Relaxed structures: NiSi

The amount of Sn in NiSi was varied, by putting it in place of one Si atom in cells of 32, 16 and 8 atoms. In each cell the atoms and the lattice relaxed.

NiSi (P213), relaxed in LDA (GPAW):
{"group": "P2_13", "cell": {"a": 4.436}, "sites": [["Ni", "4a", 0.1493, 0.1493, 0.1493], ["Si", "4a", 0.1538, 0.3462, 0.6538]]}

Sn substituting for Si in NiSi (P213), 6.25% Sn, relaxed in r2SCAN (our DFT code):
{"group": "R3", "cell": {"a": 12.702, "c": 7.865}, "sites": [["Ni", "3a", 0, 0, 0.9144], ["Ni", "9b", 0.0486, 0.702, 0.7002], ["Ni", "9b", 0.054, 0.2112, 0.7077], ["Ni", "9b", 0.1391, 0.0151, 0.352], ["Ni", "9b", 0.1505, 0.4515, 0.7007], ["Ni", "9b", 0.1677, 0.8301, 0.2309], ["Si", "9b", 0.0192, 0.8814, 0.1329], ["Si", "9b", 0.0199, 0.3847, 0.1368], ["Si", "9b", 0.0362, 0.8136, 0.4623], ["Si", "9b", 0.1645, 0.831, 0.9317], ["Si", "9b", 0.1854, 0.72, 0.475], ["Sn", "3a", 0, 0, 0.5949]]}

Sn substituting for Si in NiSi (P213), 6.25% Sn, relaxed in PBEsol (our DFT code):
{"group": "R3", "cell": {"a": 12.705, "c": 7.869}, "sites": [["Ni", "3a", 0, 0, 0.9142], ["Ni", "9b", 0.0489, 0.7019, 0.7002], ["Ni", "9b", 0.054, 0.2112, 0.7075], ["Ni", "9b", 0.1394, 0.0153, 0.3517], ["Ni", "9b", 0.1504, 0.4515, 0.7002], ["Ni", "9b", 0.1675, 0.8302, 0.2317], ["Si", "9b", 0.0194, 0.8818, 0.1332], ["Si", "9b", 0.0203, 0.3845, 0.1368], ["Si", "9b", 0.0356, 0.8133, 0.4632], ["Si", "9b", 0.1645, 0.8312, 0.9314], ["Si", "9b", 0.1857, 0.7199, 0.4745], ["Sn", "3a", 0, 0, 0.5941]]}

Sn substituting for Si in NiSi (P213), 6.25% Sn, relaxed in r2SCAN+rVV10 (our DFT code):
{"group": "R3", "cell": {"a": 12.677, "c": 7.842}, "sites": [["Ni", "3a", 0, 0, 0.9144], ["Ni", "9b", 0.0486, 0.7018, 0.7003], ["Ni", "9b", 0.0541, 0.211, 0.7074], ["Ni", "9b", 0.1391, 0.0152, 0.3522], ["Ni", "9b", 0.1503, 0.4514, 0.7007], ["Ni", "9b", 0.1678, 0.8301, 0.2311], ["Si", "9b", 0.0192, 0.8815, 0.133], ["Si", "9b", 0.0198, 0.3846, 0.1366], ["Si", "9b", 0.0361, 0.8137, 0.4625], ["Si", "9b", 0.1645, 0.831, 0.9316], ["Si", "9b", 0.1854, 0.72, 0.4749], ["Sn", "3a", 0, 0, 0.5948]]}

Sn substituting for Si in NiSi (P213), 6.25% Sn, relaxed in HSE06 (our DFT code):
{"group": "R3", "cell": {"a": 12.702, "c": 7.861}, "sites": [["Ni", "3a", 0, 0, 0.9139], ["Ni", "9b", 0.0478, 0.7026, 0.7008], ["Ni", "9b", 0.0522, 0.2114, 0.7086], ["Ni", "9b", 0.1381, 0.0125, 0.3533], ["Ni", "9b", 0.1523, 0.452, 0.7013], ["Ni", "9b", 0.1668, 0.8293, 0.2274], ["Si", "9b", 0.0193, 0.8817, 0.133], ["Si", "9b", 0.0201, 0.3842, 0.1375], ["Si", "9b", 0.0363, 0.8132, 0.4625], ["Si", "9b", 0.1652, 0.8313, 0.9311], ["Si", "9b", 0.1852, 0.7197, 0.4747], ["Sn", "3a", 0, 0, 0.5954]]}

Sn substituting for Si in NiSi (P213), 6.25% Sn, relaxed in LDA (CP2K):
{"group": "R3", "cell": {"a": 12.593, "c": 7.775}, "sites": [["Ni", "3a", 0, 0, 0.9148], ["Ni", "9b", 0.0486, 0.702, 0.7007], ["Ni", "9b", 0.0539, 0.2113, 0.7076], ["Ni", "9b", 0.1397, 0.0149, 0.3513], ["Ni", "9b", 0.1504, 0.4516, 0.7003], ["Ni", "9b", 0.1673, 0.8301, 0.231], ["Si", "9b", 0.0197, 0.8819, 0.1336], ["Si", "9b", 0.0206, 0.3846, 0.1371], ["Si", "9b", 0.0355, 0.813, 0.4639], ["Si", "9b", 0.1646, 0.831, 0.9304], ["Si", "9b", 0.1865, 0.7202, 0.4747], ["Sn", "3a", 0, 0, 0.593]]}

Sn substituting for Si in NiSi (P213), 12.5% Sn, relaxed in r2SCAN (our DFT code):
{"group": "R3", "cell": {"a": 6.396, "c": 15.968}, "sites": [["Ni", "3a", 0, 0, 0.0515], ["Ni", "3a", 0, 0, 0.5438], ["Ni", "9b", 0.014, 0.2447, 0.3141], ["Ni", "9b", 0.0294, 0.2768, 0.8223], ["Si", "3a", 0, 0, 0.2001], ["Si", "9b", 0.1065, 0.7081, 0.1001], ["Si", "9b", 0.1095, 0.7065, 0.5976], ["Sn", "3a", 0, 0, 0.7021]]}

Sn substituting for Si in NiSi (P213), 12.5% Sn, relaxed in PBEsol (our DFT code):
{"group": "R3", "cell": {"a": 6.399, "c": 15.946}, "sites": [["Ni", "3a", 0, 0, 0.051], ["Ni", "3a", 0, 0, 0.5435], ["Ni", "9b", 0.0148, 0.2452, 0.3142], ["Ni", "9b", 0.0298, 0.2774, 0.8225], ["Si", "3a", 0, 0, 0.2003], ["Si", "9b", 0.1059, 0.7085, 0.0999], ["Si", "9b", 0.1085, 0.7069, 0.5976], ["Sn", "3a", 0, 0, 0.7025]]}

Sn substituting for Si in NiSi (P213), 12.5% Sn, relaxed in r2SCAN+rVV10 (our DFT code):
{"group": "R3", "cell": {"a": 6.381, "c": 15.923}, "sites": [["Ni", "3a", 0, 0, 0.0513], ["Ni", "3a", 0, 0, 0.5439], ["Ni", "9b", 0.0151, 0.2453, 0.3142], ["Ni", "9b", 0.0296, 0.2767, 0.8222], ["Si", "3a", 0, 0, 0.2], ["Si", "9b", 0.1064, 0.708, 0.1001], ["Si", "9b", 0.1091, 0.7063, 0.5977], ["Sn", "3a", 0, 0, 0.7022]]}

Sn substituting for Si in NiSi (P213), 12.5% Sn, relaxed in HSE06 (our DFT code):
{"group": "R3", "cell": {"a": 6.395, "c": 15.963}, "sites": [["Ni", "3a", 0, 0, 0.0538], ["Ni", "3a", 0, 0, 0.5446], ["Ni", "9b", 0.0091, 0.2435, 0.3137], ["Ni", "9b", 0.0255, 0.2744, 0.8218], ["Si", "3a", 0, 0, 0.2004], ["Si", "9b", 0.1071, 0.7089, 0.1], ["Si", "9b", 0.1096, 0.7068, 0.5975], ["Sn", "3a", 0, 0, 0.702]]}

Sn substituting for Si in NiSi (P213), 12.5% Sn, relaxed in LDA (CP2K):
{"group": "R3", "cell": {"a": 6.336, "c": 15.788}, "sites": [["Ni", "3a", 0, 0, 0.0512], ["Ni", "3a", 0, 0, 0.5434], ["Ni", "9b", 0.0126, 0.2438, 0.3141], ["Ni", "9b", 0.0293, 0.278, 0.8226], ["Si", "3a", 0, 0, 0.2006], ["Si", "9b", 0.106, 0.7092, 0.0997], ["Si", "9b", 0.1093, 0.7085, 0.5975], ["Sn", "3a", 0, 0, 0.7029]]}

Sn substituting for Si in NiSi (P213), 25% Sn, relaxed in r2SCAN (our DFT code):
{"group": "R3", "cell": {"a": 6.471, "c": 8.278}, "sites": [["Ni", "3a", 0, 0, 0.0884], ["Ni", "9b", 0.0896, 0.6691, 0.3071], ["Si", "9b", 0.0447, 0.2608, 0.8644], ["Sn", "3a", 0, 0, 0.3972]]}

Sn substituting for Si in NiSi (P213), 25% Sn, relaxed in PBEsol (our DFT code):
{"group": "R3", "cell": {"a": 6.467, "c": 8.247}, "sites": [["Ni", "3a", 0, 0, 0.0873], ["Ni", "9b", 0.0902, 0.6711, 0.3074], ["Si", "9b", 0.0446, 0.2632, 0.8642], ["Sn", "3a", 0, 0, 0.3978]]}

Sn substituting for Si in NiSi (P213), 25% Sn, relaxed in LDA (GPAW):
{"group": "R3", "cell": {"a": 6.408, "c": 8.185}, "sites": [["Ni", "3a", 0, 0, 0.0874], ["Ni", "9b", 0.0908, 0.6717, 0.3073], ["Si", "9b", 0.0451, 0.2639, 0.8642], ["Sn", "3a", 0, 0, 0.3979]]}

Sn substituting for Si in NiSi (P213), 25% Sn, relaxed in r2SCAN+rVV10 (our DFT code):
{"group": "R3", "cell": {"a": 6.453, "c": 8.245}, "sites": [["Ni", "3a", 0, 0, 0.0884], ["Ni", "9b", 0.0903, 0.6709, 0.3071], ["Si", "9b", 0.0442, 0.2613, 0.8643], ["Sn", "3a", 0, 0, 0.3974]]}

Sn substituting for Si in NiSi (P213), 25% Sn, relaxed in HSE06 (our DFT code):
{"group": "R3", "cell": {"a": 6.485, "c": 8.236}, "sites": [["Ni", "3a", 0, 0, 0.0918], ["Ni", "9b", 0.0023, 0.7539, 0.6392], ["Si", "9b", 0.0449, 0.2613, 0.8641], ["Sn", "3a", 0, 0, 0.3985]]}
